Relaxed structures: TaNbW2S8

Biaxial strain was applied to TaNbW2S8 in the (100) plane. Positive strain is tensile. Indices refer to the conventional cell of the ordered crystal (Cm). The atoms and the rest of the lattice relaxed, so that the only stress is the imposed one.

TaNbW2S8 (P1), relaxed in r2SCAN+D3(BJ):
12
Lattice="0 -3.2523 0.0005 -5.6462 -0.0001 0.0071 2.8307 1.626 -12.2217" pbc="T T T"
S -0.958 -1.626 -10.689
S 1.91 0 -10.724
Ta 0.974 -1.626 -9.163
W -1.892 0 -9.159
S -0.956 -1.626 -7.631
S -3.732 0 -7.599
S 0.908 -1.627 -4.62
S -1.853 -0.001 -4.581
W -0.916 -1.627 -3.055
Nb -3.795 -0.001 -3.052
S -4.734 -1.626 -1.485
S -1.85 0 -1.528

TaNbW2S8 (P1), -1% biaxial strain in the (100) plane, relaxed in r2SCAN+D3(BJ):
12
Lattice="0.0001 -3.218 0.0007 -5.5894 0 0.0092 2.8071 1.6093 -12.2502" pbc="T T T"
S 1.893 0 -10.756
S -0.944 -1.609 -10.72
Ta 0.968 -1.609 -9.183
W -1.869 0 -9.179
S -0.94 -1.608 -7.639
S -3.691 0.001 -7.606
S 0.902 -1.609 -4.64
S -1.836 0 -4.598
W -0.905 -1.609 -3.062
Nb -3.756 0 -3.057
S -4.683 -1.609 -1.478
S -1.832 0 -1.523

TaNbW2S8 (P1), -1% biaxial strain in the (100) plane, relaxed in PBE+D3(BJ) (doubtful: it relaxed to a cell whose proportions differ from the given one's by over 8%):
12
Lattice="0 -3.201 0.0012 -5.5563 0 0.0115 2.7959 1.6029 -12.0018" pbc="T T T"
S -0.937 -1.599 -10.551
S 1.886 0.001 -10.584
Ta 0.959 -1.599 -8.996
W -1.849 0.002 -8.991
S -0.932 -1.598 -7.433
S -3.665 0.002 -7.403
S 0.9 -1.6 -4.589
S -1.825 0 -4.552
W -0.903 -1.6 -2.999
Nb -3.725 0.001 -2.993
S -4.651 -1.6 -1.401
S -1.82 0.001 -1.443

TaNbW2S8 (P1), -2% biaxial strain in the (100) plane, relaxed in r2SCAN+D3(BJ):
12
Lattice="0.0001 -3.1855 0.0008 -5.5329 0 0.0101 2.7813 1.5937 -12.2797" pbc="T T T"
S -0.934 -1.592 -10.753
S 1.873 0.001 -10.79
Ta 0.958 -1.592 -9.205
W -1.849 0.001 -9.2
S -0.929 -1.592 -7.649
S -3.655 0.001 -7.615
S 0.897 -1.593 -4.66
S -1.818 0 -4.617
W -0.894 -1.593 -3.069
Nb -3.717 0 -3.064
S -4.631 -1.592 -1.472
S -1.813 0 -1.519

TaNbW2S8 (P1), -2% biaxial strain in the (100) plane, relaxed in PBE+D3(BJ) (doubtful: it relaxed to a cell whose proportions differ from the given one's by over 8%):
12
Lattice="0 -3.1687 0.0013 -5.5002 0 0.01 2.7649 1.5871 -12.0281" pbc="T T T"
S -0.931 -1.583 -10.584
S 1.862 0.002 -10.617
Ta 0.945 -1.582 -9.017
W -1.835 0.002 -9.011
S -0.925 -1.582 -7.441
S -3.634 0.003 -7.411
S 0.895 -1.584 -4.61
S -1.807 0 -4.571
W -0.891 -1.584 -3.006
Nb -3.687 0 -3
S -4.601 -1.583 -1.395
S -1.802 0.001 -1.439

TaNbW2S8 (P1), -3% biaxial strain in the (100) plane, relaxed in r2SCAN+D3(BJ):
{"group": "Cm", "cell": {"a": 25.208, "b": 3.153, "c": 5.476, "beta": 102.44}, "sites": [["Nb", "2a", 0.3749, 0.5, 0.5475], ["S", "2a", 0.0602, 0.5, 0.2243], ["S", "2a", 0.0615, 0, 0.7325], ["S", "2a", 0.1886, 0, 0.8585], ["S", "2a", 0.1898, 0.5, 0.3529], ["S", "2a", 0.3097, 0, 0.6477], ["S", "2a", 0.3115, 0.5, 0.141], ["S", "2a", 0.4382, 0.5, 0.2665], ["S", "2a", 0.4401, 0, 0.7772], ["Ta", "2a", 0.125, 0, 0.4542], ["W", "2a", 0.1251, 0.5, 0.9617], ["W", "2a", 0.3748, 0, 0.0361]]}

TaNbW2S8 (P1), -3% biaxial strain in the (100) plane, relaxed in PBE+D3(BJ) (doubtful: it relaxed to a cell whose proportions differ from the given one's by over 8%):
{"group": "Cm", "cell": {"a": 24.705, "b": 3.136, "c": 5.444, "beta": 102.64}, "sites": [["Nb", "2a", 0.3749, 0.5, 0.5457], ["S", "2a", 0.0581, 0.5, 0.2221], ["S", "2a", 0.0593, 0, 0.7307], ["S", "2a", 0.1907, 0, 0.8611], ["S", "2a", 0.1919, 0.5, 0.3551], ["S", "2a", 0.3078, 0, 0.6452], ["S", "2a", 0.3094, 0.5, 0.1389], ["S", "2a", 0.4404, 0.5, 0.2687], ["S", "2a", 0.442, 0, 0.7788], ["Ta", "2a", 0.125, 0, 0.4556], ["W", "2a", 0.1251, 0.5, 0.9609], ["W", "2a", 0.3749, 0, 0.0372]]}

TaNbW2S8 (P1), -3% biaxial strain in the (100) plane, other dimensions held, relaxed in r2SCAN+D3(BJ):
12
Lattice="0.0001 -3.153 0.0005 -5.4764 0 0.0069 2.746 1.5763 -12.2137" pbc="T T T"
S 1.846 0 -10.753
S -0.93 -1.577 -10.717
Ta 0.941 -1.577 -9.157
W -1.837 0 -9.153
S -0.926 -1.576 -7.592
S -3.627 0 -7.558
S 0.891 -1.577 -4.657
S -1.8 0 -4.611
W -0.882 -1.576 -3.054
Nb -3.679 0 -3.049
S -1.796 0 -1.494
S -4.583 -1.576 -1.445

TaNbW2S8 (P1), -3% biaxial strain in the (100) plane, other dimensions held, relaxed in PBE+D3(BJ) (doubtful: it relaxed to a cell whose proportions differ from the given one's by over 8%):
12
Lattice="0 -3.1364 0.001 -5.4441 0 0.0116 2.7405 1.5701 -11.9778" pbc="T T T"
S -0.921 -1.567 -10.557
S 1.841 0.001 -10.592
Ta 0.935 -1.566 -8.979
W -1.815 0.002 -8.972
S -0.914 -1.566 -7.392
S -3.597 0.002 -7.359
S 0.891 -1.569 -4.611
S -1.788 0 -4.568
W -0.877 -1.568 -2.993
Nb -3.646 0 -2.986
S -4.549 -1.568 -1.367
S -1.781 0.001 -1.415
